Relaxed structures: Hf4TiNbN6

Shear strain was applied to Hf4TiNbN6 between [0001] and [1-100]. The strain is the decrease of the right angle between them, in hundredths of a radian. Only the atoms relaxed in the strained cells.

Hf4TiNbN6 (P3m1), relaxed in PBEsol (VASP):
{"group": "P3m1", "cell": {"a": 3.14, "c": 15.286}, "sites": [["Hf", "1a", 0, 0, 0.5035], ["Hf", "1a", 0, 0, 0.9982], ["Hf", "1b", "1/3", "2/3", 0.1704], ["Hf", "1c", "2/3", "1/3", 0.8259], ["N", "1a", 0, 0, 0.2515], ["N", "1a", 0, 0, 0.7434], ["N", "1b", "1/3", "2/3", 0.4215], ["N", "1b", "1/3", "2/3", 0.9122], ["N", "1c", "2/3", "1/3", 0.0845], ["N", "1c", "2/3", "1/3", 0.5865], ["Nb", "1c", "2/3", "1/3", 0.3362], ["Ti", "1b", "1/3", "2/3", 0.6662]]}

Hf4TiNbN6 (P3m1), relaxed in LDA (SIESTA):
{"group": "P3m1", "cell": {"a": 3.125, "c": 15.228}, "sites": [["Hf", "1a", 0, 0, 0.504], ["Hf", "1a", 0, 0, 0.998], ["Hf", "1b", "1/3", "2/3", 0.17], ["Hf", "1c", "2/3", "1/3", 0.8258], ["N", "1a", 0, 0, 0.2514], ["N", "1a", 0, 0, 0.7431], ["N", "1b", "1/3", "2/3", 0.4218], ["N", "1b", "1/3", "2/3", 0.912], ["N", "1c", "2/3", "1/3", 0.0842], ["N", "1c", "2/3", "1/3", 0.5871], ["Nb", "1c", "2/3", "1/3", 0.3364], ["Ti", "1b", "1/3", "2/3", 0.6663]]}

Hf4TiNbN6 (P3m1), +1.8% shear strain between [0001] and [1-100], relaxed in r2SCAN (VASP):
{"group": "Cm", "cell": {"a": 5.471, "b": 3.158, "c": 15.385, "beta": 91.03}, "sites": [["Hf", "2a", 0.001, 0, 0.5034], ["Hf", "2a", 0.1666, 0.5, 0.1702], ["Hf", "2a", 0.3326, 0, 0.8261], ["Hf", "2a", 0.4995, 0.5, 0.9981], ["N", "2a", 0.0008, 0, 0.2494], ["N", "2a", 0.1659, 0.5, 0.9123], ["N", "2a", 0.1668, 0.5, 0.423], ["N", "2a", 0.3331, 0, 0.0844], ["N", "2a", 0.3348, 0, 0.5855], ["N", "2a", 0.4986, 0.5, 0.7447], ["Nb", "2a", 0.3339, 0, 0.3359], ["Ti", "2a", 0.1664, 0.5, 0.6668]]}

Hf4TiNbN6 (P3m1), +1.8% shear strain between [0001] and [1-100], relaxed in PBEsol (VASP):
{"group": "Cm", "cell": {"a": 5.438, "b": 3.14, "c": 15.287, "beta": 91.03}, "sites": [["Hf", "2a", 0.001, 0, 0.5035], ["Hf", "2a", 0.1665, 0.5, 0.1703], ["Hf", "2a", 0.3326, 0, 0.8259], ["Hf", "2a", 0.4994, 0.5, 0.9982], ["N", "2a", 0.0005, 0, 0.2515], ["N", "2a", 0.1659, 0.5, 0.9122], ["N", "2a", 0.167, 0.5, 0.4214], ["N", "2a", 0.333, 0, 0.0845], ["N", "2a", 0.3348, 0, 0.5864], ["N", "2a", 0.4987, 0.5, 0.7434], ["Nb", "2a", 0.3339, 0, 0.3362], ["Ti", "2a", 0.1665, 0.5, 0.6662]]}

Hf4TiNbN6 (P3m1), +1.8% shear strain between [0001] and [1-100], relaxed in LDA (SIESTA):
{"group": "Cm", "cell": {"a": 5.413, "b": 3.125, "c": 15.229, "beta": 91.03}, "sites": [["Hf", "2a", 0.0011, 0, 0.504], ["Hf", "2a", 0.1664, 0.5, 0.17], ["Hf", "2a", 0.3328, 0, 0.8258], ["Hf", "2a", 0.4995, 0.5, 0.998], ["N", "2a", 0.0004, 0, 0.2514], ["N", "2a", 0.166, 0.5, 0.912], ["N", "2a", 0.167, 0.5, 0.4217], ["N", "2a", 0.333, 0, 0.0842], ["N", "2a", 0.3347, 0, 0.587], ["N", "2a", 0.4988, 0.5, 0.7431], ["Nb", "2a", 0.3337, 0, 0.3363], ["Ti", "2a", 0.1664, 0.5, 0.6663]]}

Hf4TiNbN6 (P3m1), +3.6% shear strain between [0001] and [1-100], relaxed in r2SCAN (VASP):
{"group": "Cm", "cell": {"a": 5.472, "b": 3.158, "c": 15.387, "beta": 92.06}, "sites": [["Hf", "2a", 0.0019, 0, 0.5034], ["Hf", "2a", 0.1666, 0.5, 0.1702], ["Hf", "2a", 0.3319, 0, 0.8262], ["Hf", "2a", 0.4989, 0.5, 0.9981], ["N", "2a", 0.0017, 0, 0.2494], ["N", "2a", 0.1653, 0.5, 0.9123], ["N", "2a", 0.1669, 0.5, 0.423], ["N", "2a", 0.3329, 0, 0.0844], ["N", "2a", 0.3363, 0, 0.5855], ["N", "2a", 0.4971, 0.5, 0.7448], ["Nb", "2a", 0.3344, 0, 0.3359], ["Ti", "2a", 0.1661, 0.5, 0.6668]]}

Hf4TiNbN6 (P3m1), +3.6% shear strain between [0001] and [1-100], relaxed in PBEsol (VASP):
{"group": "Cm", "cell": {"a": 5.439, "b": 3.14, "c": 15.289, "beta": 92.06}, "sites": [["Hf", "2a", 0.002, 0, 0.5035], ["Hf", "2a", 0.1664, 0.5, 0.1703], ["Hf", "2a", 0.3319, 0, 0.8259], ["Hf", "2a", 0.4989, 0.5, 0.9982], ["N", "2a", 0.0012, 0, 0.2516], ["N", "2a", 0.1652, 0.5, 0.9122], ["N", "2a", 0.1674, 0.5, 0.4214], ["N", "2a", 0.3328, 0, 0.0845], ["N", "2a", 0.3363, 0, 0.5864], ["N", "2a", 0.4973, 0.5, 0.7435], ["Nb", "2a", 0.3344, 0, 0.3362], ["Ti", "2a", 0.1663, 0.5, 0.6662]]}

Hf4TiNbN6 (P3m1), +3.6% shear strain between [0001] and [1-100], relaxed in LDA (SIESTA):
{"group": "Cm", "cell": {"a": 5.413, "b": 3.125, "c": 15.231, "beta": 92.06}, "sites": [["Hf", "2a", 0.0017, 0, 0.504], ["Hf", "2a", 0.1664, 0.5, 0.17], ["Hf", "2a", 0.3321, 0, 0.8258], ["Hf", "2a", 0.499, 0.5, 0.998], ["N", "2a", 0.0011, 0, 0.2514], ["N", "2a", 0.1654, 0.5, 0.9121], ["N", "2a", 0.1673, 0.5, 0.4217], ["N", "2a", 0.3329, 0, 0.0842], ["N", "2a", 0.336, 0, 0.587], ["N", "2a", 0.4975, 0.5, 0.7431], ["Nb", "2a", 0.3343, 0, 0.3363], ["Ti", "2a", 0.1663, 0.5, 0.6663]]}

Hf4TiNbN6 (P3m1), +5.4% shear strain between [0001] and [1-100], relaxed in r2SCAN (VASP):
{"group": "Cm", "cell": {"a": 5.473, "b": 3.158, "c": 15.39, "beta": 93.09}, "sites": [["Hf", "2a", 0.0027, 0, 0.5034], ["Hf", "2a", 0.1667, 0.5, 0.1702], ["Hf", "2a", 0.3311, 0, 0.8262], ["Hf", "2a", 0.4984, 0.5, 0.9981], ["N", "2a", 0.0027, 0, 0.2493], ["N", "2a", 0.1646, 0.5, 0.9124], ["N", "2a", 0.167, 0.5, 0.423], ["N", "2a", 0.3327, 0, 0.0844], ["N", "2a", 0.3377, 0, 0.5855], ["N", "2a", 0.4955, 0.5, 0.7448], ["Nb", "2a", 0.335, 0, 0.3359], ["Ti", "2a", 0.1658, 0.5, 0.6669]]}

Hf4TiNbN6 (P3m1), +5.4% shear strain between [0001] and [1-100], relaxed in PBEsol (VASP):
{"group": "Cm", "cell": {"a": 5.44, "b": 3.14, "c": 15.292, "beta": 93.09}, "sites": [["Hf", "2a", 0.003, 0, 0.5035], ["Hf", "2a", 0.1664, 0.5, 0.1703], ["Hf", "2a", 0.331, 0, 0.826], ["Hf", "2a", 0.4984, 0.5, 0.9982], ["N", "2a", 0.0018, 0, 0.2516], ["N", "2a", 0.1645, 0.5, 0.9123], ["N", "2a", 0.1678, 0.5, 0.4214], ["N", "2a", 0.3325, 0, 0.0845], ["N", "2a", 0.3377, 0, 0.5864], ["N", "2a", 0.4959, 0.5, 0.7435], ["Nb", "2a", 0.335, 0, 0.3362], ["Ti", "2a", 0.1661, 0.5, 0.6662]]}

Hf4TiNbN6 (P3m1), +5.4% shear strain between [0001] and [1-100], relaxed in LDA (SIESTA):
{"group": "Cm", "cell": {"a": 5.414, "b": 3.125, "c": 15.234, "beta": 93.09}, "sites": [["Hf", "2a", 0.0025, 0, 0.504], ["Hf", "2a", 0.1663, 0.5, 0.17], ["Hf", "2a", 0.3315, 0, 0.8259], ["Hf", "2a", 0.4985, 0.5, 0.998], ["N", "2a", 0.0016, 0, 0.2514], ["N", "2a", 0.1648, 0.5, 0.9121], ["N", "2a", 0.1676, 0.5, 0.4217], ["N", "2a", 0.3326, 0, 0.0842], ["N", "2a", 0.3373, 0, 0.587], ["N", "2a", 0.4963, 0.5, 0.7432], ["Nb", "2a", 0.3349, 0, 0.3362], ["Ti", "2a", 0.1662, 0.5, 0.6663]]}
